Relaxed structures: Ba2ZnBi2

In Ba2ZnBi2, one Bi atom in 12 was replaced by S or Sn. All runs used one cell of 30 atoms, in which the atoms and the lattice relaxed.

Ba2ZnBi2 (C2/c), relaxed in r2SCAN+SOC (our DFT code):
{"group": "C2/c", "cell": {"a": 10.248, "b": 14.441, "c": 7.166, "beta": 134.29}, "sites": [["Ba", "8f", 0.2093, 0.3658, 0.7096], ["Bi", "8f", 0.2088, 0.1141, 0.7085], ["Zn", "4e", 0, 0, 0.25]]}

Ba2ZnBi2 (C2/c), relaxed in LDA (SIESTA):
{"group": "C2/c", "cell": {"a": 9.987, "b": 14.089, "c": 6.954, "beta": 133.99}, "sites": [["Ba", "8f", 0.2046, 0.3663, 0.7053], ["Bi", "8f", 0.2087, 0.1159, 0.7083], ["Zn", "4e", 0, 0, 0.25]]}

S substituting for Bi in Ba2ZnBi2 (C2/c), 1 in 12, relaxed in r2SCAN (our DFT code) (doubtful: the result may have an error that comes from the set-up or the analysis):
30
Lattice="-3.6349 -7.1879 3.6464 -3.6941 7.1605 3.5293 -7.2159 0.145 -14.2341" pbc="T T T"
Zn -7.138 0.252 -12.399
Bi -8.727 -1.464 -10.678
Ba -9.384 2.064 -10.629
Zn -7.53 -0.127 -8.625
S -9.179 -5.512 -7.298
Ba -5.15 1.947 -7.171
Bi -5.767 -1.631 -7.108
Bi -8.735 1.814 -7.119
Ba -8.806 5.492 -7.107
Ba -9.439 -2.273 -7.016
Bi -12.985 -1.484 -7.018
Ba -12.346 2.062 -7.043
Zn -7.312 0.038 -5.354
Bi -8.815 -1.619 -3.57
Bi -5.776 1.695 -3.574
Ba -9.498 1.921 -3.559
Ba -5.139 -1.867 -3.525
Zn -7.288 0.053 -1.768
Ba -9.397 -1.913 0.049
Ba -2.089 -1.854 0.021
Bi -5.765 -1.591 0.029
Bi -8.845 1.68 0.005
Ba -5.167 1.984 0.011
Bi -5.179 5.594 -0.02
Ba -5.742 -5.194 0.074
Bi -1.422 1.747 0.085
Zn -7.297 0.058 1.812
Ba -5.183 -1.858 3.606
Bi -5.778 1.701 3.607
Zn -7.295 0.05 5.406

S substituting for Bi in Ba2ZnBi2 (C2/c), 1 in 12, relaxed in PBEsol (our DFT code) (doubtful: the result may have an error that comes from the set-up or the analysis):
30
Lattice="-3.5663 -7.0755 3.5771 -3.6591 7.0657 3.4614 -7.1326 0.1609 -13.9805" pbc="T T T"
Zn -7.057 0.265 -12.144
Bi -8.645 -1.46 -10.493
Ba -9.283 2.046 -10.437
Zn -7.402 -0.073 -8.518
S -9.052 -5.429 -7.114
Ba -5.083 1.919 -7.08
Bi -5.7 -1.623 -6.987
Bi -8.611 1.844 -6.994
Ba -8.708 5.425 -6.99
Ba -9.308 -2.221 -6.922
Bi -12.834 -1.452 -6.899
Ba -12.186 2.041 -6.902
Zn -7.223 0.052 -5.277
Ba -5.07 -1.811 -3.472
Bi -8.7 -1.601 -3.514
Bi -5.697 1.705 -3.525
Ba -9.386 1.893 -3.499
Zn -7.195 0.071 -1.752
Ba -9.276 -1.853 0.036
Ba -2.065 -1.802 0.025
Bi -5.695 -1.573 0.021
Bi -8.719 1.705 0
Ba -5.097 1.961 0.001
Bi -5.132 5.511 -0.024
Ba -5.653 -5.113 0.073
Bi -1.391 1.76 0.094
Zn -7.2 0.08 1.775
Ba -5.112 -1.799 3.535
Bi -5.697 1.721 3.542
Zn -7.193 0.075 5.307

S substituting for Bi in Ba2ZnBi2 (C2/c), 1 in 12, relaxed in r2SCAN+SOC (our DFT code) (doubtful: the result may have an error that comes from the set-up or the analysis):
30
Lattice="-3.6358 -7.1885 3.6493 -3.6923 7.1594 3.5316 -7.2047 0.1442 -14.2342" pbc="T T T"
Zn -7.125 0.257 -12.387
Bi -8.74 -1.479 -10.663
Ba -9.372 2.052 -10.622
Zn -7.509 -0.114 -8.629
S -9.132 -5.499 -7.299
Ba -5.158 1.942 -7.183
Bi -5.75 -1.64 -7.105
Bi -8.736 1.827 -7.116
Ba -8.806 5.497 -7.102
Ba -9.419 -2.28 -7.019
Bi -12.969 -1.499 -7.011
Ba -12.344 2.053 -7.034
Zn -7.309 0.035 -5.359
Bi -8.821 -1.626 -3.569
Bi -5.754 1.698 -3.576
Ba -9.487 1.916 -3.557
Ba -5.144 -1.862 -3.523
Zn -7.286 0.052 -1.77
Ba -9.381 -1.914 0.05
Ba -2.072 -1.847 0.034
Bi -5.752 -1.603 0.032
Bi -8.849 1.687 0.007
Ba -5.178 1.978 0.011
Bi -5.189 5.584 -0.019
Ba -5.731 -5.2 0.074
Bi -1.433 1.758 0.088
Zn -7.294 0.055 1.815
Ba -5.193 -1.856 3.611
Bi -5.766 1.708 3.613
Zn -7.296 0.047 5.412

S substituting for Bi in Ba2ZnBi2 (C2/c), 1 in 12, relaxed in LDA (SIESTA) (doubtful: the result may have an error that comes from the set-up or the analysis):
30
Lattice="-3.5091 -6.979 3.5146 -3.6287 6.9963 3.4263 -7.0769 0.1471 -13.8178" pbc="T T T"
Zn -7.018 0.221 -12.003
Bi -8.588 -1.487 -10.366
Ba -9.178 2.013 -10.318
Zn -7.245 -0.016 -8.487
Ba -5.028 1.895 -7.012
S -9.036 -5.375 -6.938
Ba -9.212 -2.121 -6.876
Bi -5.633 -1.638 -6.905
Bi -8.549 1.828 -6.913
Ba -8.636 5.33 -6.904
Bi -12.701 -1.45 -6.839
Ba -12.066 2.012 -6.827
Zn -7.148 0.057 -5.233
Bi -8.625 -1.589 -3.477
Bi -5.634 1.716 -3.496
Ba -9.316 1.864 -3.466
Ba -5.009 -1.77 -3.442
Zn -7.122 0.088 -1.74
Ba -9.199 -1.798 0.023
Ba -2.065 -1.772 0.018
Bi -5.633 -1.565 0.009
Bi -8.625 1.736 -0.008
Ba -5.01 1.94 -0.006
Bi -5.101 5.435 -0.019
Ba -5.592 -5.05 0.054
Bi -1.379 1.767 0.084
Zn -7.118 0.103 1.744
Ba -5.039 -1.749 3.477
Bi -5.609 1.745 3.488
Zn -7.106 0.097 5.226

Sn substituting for Bi in Ba2ZnBi2 (C2/c), 1 in 12, relaxed in r2SCAN (our DFT code):
30
Lattice="-3.6634 -7.2386 3.5652 -3.6644 7.2381 3.5632 -7.3612 0.0025 -14.291" pbc="T T T"
Zn -7.295 0.056 -12.453
Bi -8.891 -1.636 -10.721
Ba -9.486 1.942 -10.717
Zn -7.288 0.044 -8.988
Sn -9.514 -5.637 -7.155
Ba -9.487 -1.969 -7.17
Bi -13.174 -1.641 -7.176
Ba -5.216 1.955 -7.19
Ba -8.883 5.289 -7.166
Bi -5.826 -1.64 -7.137
Bi -8.895 1.614 -7.146
Ba -12.555 1.958 -7.128
Zn -7.352 0.002 -5.385
Ba -5.201 -1.949 -3.583
Bi -8.864 -1.621 -3.578
Bi -5.83 1.635 -3.589
Ba -9.512 1.957 -3.584
Zn -7.346 0.007 -1.798
Ba -5.819 -5.285 -0.007
Ba -9.493 -1.951 -0.016
Ba -2.13 -1.949 0.026
Bi -5.817 -1.625 -0.013
Bi -8.862 1.63 -0.006
Bi -1.55 1.62 -0.011
Ba -5.193 1.957 -0.009
Bi -5.196 5.612 -0.006
Zn -7.334 -0.005 1.778
Ba -5.184 -1.966 3.567
Bi -5.81 1.624 3.564
Zn -7.33 -0.001 5.359

Sn substituting for Bi in Ba2ZnBi2 (C2/c), 1 in 12, relaxed in PBEsol (our DFT code):
30
Lattice="-3.6071 -7.1331 3.5114 -3.6067 7.1318 3.5092 -7.2581 0.0019 -14.0865" pbc="T T T"
Zn -7.2 0.048 -12.284
Bi -8.771 -1.628 -10.568
Ba -9.334 1.905 -10.563
Zn -7.192 0.035 -8.852
Sn -9.363 -5.542 -7.057
Ba -9.346 -1.937 -7.063
Bi -12.97 -1.639 -7.079
Ba -5.149 1.918 -7.093
Ba -8.758 5.225 -7.069
Bi -5.733 -1.638 -7.038
Bi -8.777 1.608 -7.047
Ba -12.374 1.919 -7.03
Zn -7.245 0.002 -5.311
Ba -5.131 -1.909 -3.536
Bi -8.741 -1.615 -3.529
Bi -5.735 1.631 -3.544
Ba -9.367 1.918 -3.536
Zn -7.235 0.009 -1.776
Ba -5.726 -5.216 -0.009
Ba -9.344 -1.912 -0.02
Ba -2.094 -1.914 0.022
Bi -5.719 -1.62 -0.018
Bi -8.738 1.626 -0.009
Bi -1.537 1.615 -0.009
Ba -5.12 1.92 -0.013
Bi -5.126 5.512 -0.007
Zn -7.221 -0.003 1.748
Ba -5.109 -1.928 3.511
Bi -5.707 1.618 3.51
Zn -7.216 0 5.277

Sn substituting for Bi in Ba2ZnBi2 (C2/c), 1 in 12, relaxed in r2SCAN+SOC (our DFT code):
30
Lattice="-3.6615 -7.2473 3.5664 -3.6625 7.2448 3.5604 -7.3427 0.0064 -14.2728" pbc="T T T"
Zn -7.279 0.072 -12.419
Bi -8.893 -1.637 -10.709
Ba -9.448 1.965 -10.696
Zn -7.277 0.061 -8.991
Ba -9.454 -1.977 -7.163
Bi -13.143 -1.639 -7.158
Ba -5.222 1.955 -7.197
Ba -8.872 5.305 -7.153
Sn -9.486 -5.635 -7.137
Bi -5.798 -1.644 -7.128
Bi -8.893 1.618 -7.129
Ba -12.546 1.961 -7.092
Zn -7.339 0.003 -5.376
Ba -5.205 -1.955 -3.579
Bi -8.856 -1.636 -3.57
Bi -5.803 1.636 -3.583
Ba -9.504 1.953 -3.58
Zn -7.335 0.007 -1.798
Ba -5.8 -5.291 -0.003
Ba -9.466 -1.959 -0.012
Ba -2.109 -1.949 0.032
Bi -5.794 -1.632 -0.008
Bi -8.864 1.629 -0.002
Bi -1.569 1.623 -0.014
Ba -5.201 1.956 -0.004
Bi -5.204 5.611 -0.004
Zn -7.327 -0.006 1.784
Ba -5.193 -1.971 3.571
Bi -5.796 1.629 3.568
Zn -7.324 0.004 5.362

Sn substituting for Bi in Ba2ZnBi2 (C2/c), 1 in 12, relaxed in LDA (SIESTA):
30
Lattice="-3.5741 -7.0474 3.4703 -3.5705 7.0444 3.4678 -7.1814 0.0006 -13.9139" pbc="T T T"
Zn -7.126 0.043 -12.118
Bi -8.688 -1.64 -10.437
Ba -9.254 1.879 -10.433
Zn -7.119 0.034 -8.757
Sn -9.265 -5.449 -6.968
Ba -9.268 -1.911 -6.973
Bi -12.836 -1.645 -6.985
Bi -5.67 -1.639 -6.954
Bi -8.692 1.61 -6.961
Ba -5.079 1.887 -7.007
Ba -8.645 5.164 -6.979
Ba -12.234 1.883 -6.938
Zn -7.172 0.003 -5.241
Ba -5.062 -1.881 -3.492
Bi -8.656 -1.624 -3.484
Bi -5.672 1.637 -3.499
Ba -9.294 1.89 -3.49
Zn -7.163 0.009 -1.751
Ba -5.687 -5.158 -0.006
Ba -9.269 -1.884 -0.017
Ba -2.09 -1.888 0.021
Bi -5.656 -1.626 -0.016
Bi -8.657 1.631 -0.006
Bi -1.525 1.615 -0.006
Ba -5.051 1.89 -0.012
Bi -5.079 5.419 -0.007
Zn -7.149 -0.003 1.728
Ba -5.042 -1.902 3.469
Bi -5.644 1.622 3.47
Zn -7.145 -0.003 5.212
